Relaxed structures: TiTa2Si6

In TiTa2Si6, every Ti atom was replaced by Zr or Hf. Each began in the structure of TiTa2Si6, and the atoms and the lattice relaxed within its symmetry.

HfTa2Si6 (C222), relaxed in PBE (VASP):
{"group": "C222", "cell": {"a": 4.869, "b": 8.375, "c": 6.676}, "sites": [["Hf", "2c", 0, 0.5, 0.5], ["Si", "4h", 0, 0.1563, 0.5], ["Si", "8l", 0.2406, 0.0817, 0.8366], ["Ta", "4k", 0.25, 0.25, 0.1676]]}
